Relaxed structures: In2AlBP4

In In2AlBP4, every P atom was replaced by N, As or Sb. Each began in the structure of In2AlBP4, and the atoms and the lattice relaxed within its symmetry.

In2AlBP4 (Amm2), relaxed in mBEEF (VASP):
{"group": "Amm2", "cell": {"a": 3.829, "b": 7.648, "c": 11.139}, "sites": [["Al", "2b", 0.5, 0, 0.9996], ["B", "2b", 0.5, 0, 0.5053], ["In", "4d", 0, 0.2477, 0.2493], ["P", "2a", 0, 0, 0.4037], ["P", "2a", 0, 0, 0.8863], ["P", "4e", 0.5, 0.2257, 0.6033]]}

In2AlBP4 (Amm2), relaxed in TPSSh (VASP):
{"group": "Amm2", "cell": {"a": 3.83, "b": 7.665, "c": 11.183}, "sites": [["Al", "2b", 0.5, 0, 0.0002], ["B", "2b", 0.5, 0, 0.505], ["In", "4d", 0, 0.2477, 0.2494], ["P", "2a", 0, 0, 0.4041], ["P", "2a", 0, 0, 0.8865], ["P", "4e", 0.5, 0.2254, 0.6027]]}

In2AlBP4 (Amm2), relaxed in HSE06 (our DFT code):
{"group": "Amm2", "cell": {"a": 3.824, "b": 7.66, "c": 11.134}, "sites": [["Al", "2b", 0.5, 0, 0.0007], ["B", "2b", 0.5, 0, 0.5044], ["In", "4d", 0, 0.2484, 0.2494], ["P", "2a", 0, 0, 0.4034], ["P", "2a", 0, 0, 0.8865], ["P", "4e", 0.5, 0.2248, 0.6031]]}

In2AlBP4 (Amm2), relaxed in LDA (CP2K):
{"group": "Amm2", "cell": {"a": 3.787, "b": 7.594, "c": 11.013}, "sites": [["Al", "2b", 0.5, 0, 0.0008], ["B", "2b", 0.5, 0, 0.5044], ["In", "4d", 0, 0.2475, 0.2494], ["P", "2a", 0, 0, 0.4044], ["P", "2a", 0, 0, 0.8864], ["P", "4e", 0.5, 0.2246, 0.6026]]}

In2AlBN4 (Amm2), unstable to distortion according to a learned potential, relaxed in mBEEF (VASP):
{"group": "Amm2", "cell": {"a": 3.175, "b": 6.227, "c": 9.27}, "sites": [["Al", "2b", 0.5, 0, 0.9959], ["B", "2b", 0.5, 0, 0.5119], ["In", "4d", 0, 0.2469, 0.2488], ["N", "2a", 0, 0, 0.4111], ["N", "2a", 0, 0, 0.8957], ["N", "4e", 0.5, 0.2228, 0.5939]]}

In2AlBN4 (Amm2), unstable to distortion according to a learned potential, relaxed in HSE06 (our DFT code):
{"group": "Amm2", "cell": {"a": 3.173, "b": 6.235, "c": 9.201}, "sites": [["Al", "2b", 0.5, 0, 0.997], ["B", "2b", 0.5, 0, 0.5109], ["In", "4d", 0, 0.2481, 0.2489], ["N", "2a", 0, 0, 0.4095], ["N", "2a", 0, 0, 0.8959], ["N", "4e", 0.5, 0.2219, 0.5945]]}

In2AlBN4 (Amm2), unstable to distortion according to a learned potential, relaxed in LDA (CP2K):
{"group": "Amm2", "cell": {"a": 3.142, "b": 6.205, "c": 9.195}, "sites": [["Al", "2b", 0.5, 0, 0.9972], ["B", "2b", 0.5, 0, 0.5102], ["In", "4d", 0, 0.2469, 0.2491], ["N", "2a", 0, 0, 0.412], ["N", "2a", 0, 0, 0.8958], ["N", "4e", 0.5, 0.2223, 0.5933]]}

In2AlBAs4 (Amm2), relaxed in mBEEF (VASP):
{"group": "Amm2", "cell": {"a": 3.975, "b": 7.957, "c": 11.583}, "sites": [["Al", "2b", 0.5, 0, 0.9997], ["As", "2a", 0, 0, 0.4022], ["As", "2a", 0, 0, 0.8858], ["As", "4e", 0.5, 0.2271, 0.6044], ["B", "2b", 0.5, 0, 0.5046], ["In", "4d", 0, 0.2487, 0.2495]]}

In2AlBAs4 (Amm2), relaxed in TPSSh (VASP):
{"group": "Amm2", "cell": {"a": 3.986, "b": 7.987, "c": 11.606}, "sites": [["Al", "2b", 0.5, 0, 0.9999], ["As", "2a", 0, 0, 0.4025], ["As", "2a", 0, 0, 0.8856], ["As", "4e", 0.5, 0.2272, 0.6041], ["B", "2b", 0.5, 0, 0.5045], ["In", "4d", 0, 0.2478, 0.2496]]}

In2AlBAs4 (Amm2), relaxed in HSE06 (our DFT code):
{"group": "Amm2", "cell": {"a": 3.98, "b": 7.97, "c": 11.556}, "sites": [["Al", "2b", 0.5, 0, 0.0003], ["As", "2a", 0, 0, 0.4019], ["As", "2a", 0, 0, 0.8859], ["As", "4e", 0.5, 0.2265, 0.6044], ["B", "2b", 0.5, 0, 0.5041], ["In", "4d", 0, 0.2487, 0.2494]]}

In2AlBSb4 (Amm2), relaxed in mBEEF (VASP):
{"group": "Amm2", "cell": {"a": 4.295, "b": 8.623, "c": 12.463}, "sites": [["Al", "2b", 0.5, 0, 0.0002], ["B", "2b", 0.5, 0, 0.5034], ["In", "4d", 0, 0.247, 0.2497], ["Sb", "2a", 0, 0, 0.4004], ["Sb", "2a", 0, 0, 0.882], ["Sb", "4e", 0.5, 0.2284, 0.6073]]}

In2AlBSb4 (Amm2), relaxed in HSE06 (our DFT code):
{"group": "Amm2", "cell": {"a": 4.297, "b": 8.631, "c": 12.446}, "sites": [["Al", "2b", 0.5, 0, 0.0015], ["B", "2b", 0.5, 0, 0.5025], ["In", "4d", 0, 0.2485, 0.2495], ["Sb", "2a", 0, 0, 0.3994], ["Sb", "2a", 0, 0, 0.8838], ["Sb", "4e", 0.5, 0.2272, 0.6069]]}

In2AlBSb4 (Amm2), relaxed in LDA (CP2K):
{"group": "Amm2", "cell": {"a": 4.252, "b": 8.537, "c": 12.295}, "sites": [["Al", "2b", 0.5, 0, 0.0014], ["B", "2b", 0.5, 0, 0.5023], ["In", "4d", 0, 0.2471, 0.2496], ["Sb", "2a", 0, 0, 0.4001], ["Sb", "2a", 0, 0, 0.8833], ["Sb", "4e", 0.5, 0.2277, 0.6068]]}

In2AlBAs4 (Amm2), held on the lattice of In2AlBP4, relaxed in mBEEF (VASP):
{"group": "Amm2", "cell": {"a": 3.829, "b": 7.648, "c": 11.137}, "sites": [["Al", "2b", 0.5, 0, 0.0005], ["As", "2a", 0, 0, 0.4049], ["As", "2a", 0, 0, 0.8849], ["As", "4e", 0.5, 0.2274, 0.6038], ["B", "2b", 0.5, 0, 0.5032], ["In", "4d", 0, 0.2445, 0.2494]]}

In2AlBAs4 (Amm2), held on the lattice of In2AlBP4, relaxed in HSE06 (our DFT code):
{"group": "Amm2", "cell": {"a": 3.824, "b": 7.661, "c": 11.132}, "sites": [["Al", "2b", 0.5, 0, 0.0018], ["As", "2a", 0, 0, 0.4044], ["As", "2a", 0, 0, 0.8854], ["As", "4e", 0.5, 0.2264, 0.6035], ["B", "2b", 0.5, 0, 0.5023], ["In", "4d", 0, 0.2448, 0.2495]]}

In2AlBAs4 (Amm2), held on the lattice of In2AlBP4, relaxed in LDA (CP2K):
{"group": "Amm2", "cell": {"a": 3.788, "b": 7.595, "c": 11.008}, "sites": [["Al", "2b", 0.5, 0, 0.001], ["As", "2a", 0, 0, 0.4065], ["As", "2a", 0, 0, 0.8846], ["As", "4e", 0.5, 0.2271, 0.6028], ["B", "2b", 0.5, 0, 0.503], ["In", "4d", 0, 0.2426, 0.2496]]}
